Crystal record: NaLaGa8 (C2/m)

The starting structure is that of SrAl4 (I4/mmm), with Sr replaced by equal parts of Na and La and Al replaced by Ga in one ordered arrangement.

PBE: plane-wave DFT (GPAW), gave the structure
PET-OMAD-S: machine-learned potential, relaxed for itself

Computing times, on virtual CPUs of a shared server
Method | k-points | One run
PBE (GPAW) | 7×7×4 | 5 min on 2 CPUs
PET-OMAD-S | n/a | under 1 s on 1 CPU
One run is the wall time to compute the 10-atom cell from scratch, at fixed geometry with those k-points, plus any analysis of its bands, orbitals and charges, which differs between methods.

The density of states is a broadened average over interpolated bands, and can be 20% or more from the value at the Fermi level itself. PBE: This metal's shear constants change too much with the k-mesh or smearing to give.

Property | PBE | PET-OMAD-S
Formation energy (eV/atom) | −0.322 | −0.313
Volume per atom (Å³) | 21.14 | 19.76
Bulk modulus (GPa) | 52 | 54
Density of states at E_F (states/eV per atom) | 0.23 | n/a
Highest phonon at Γ (cm⁻¹) | 234 | 235

It has no band gap in PBE.

At 0 K, PBE finds no imaginary vibration at the zone centre.

The crystal is monoclinic (C2/m). Its primitive cell in extended XYZ format, in Å:
10
Lattice="5.7988 -2.2144 -0.0264 5.7988 2.2144 -0.0264 -3.1841 0 8.2461" pbc="T T T"
Na 0 0 0
Ga 8.339 0 0.91
Ga 1.648 0 3.199
Ga 3.777 0 1.652
Ga 6.195 0 2.364
Ga 6.766 0 4.994
Ga 0.075 0 7.283
Ga 2.219 0 5.83
Ga 4.636 0 6.541
La -1.592 0 4.123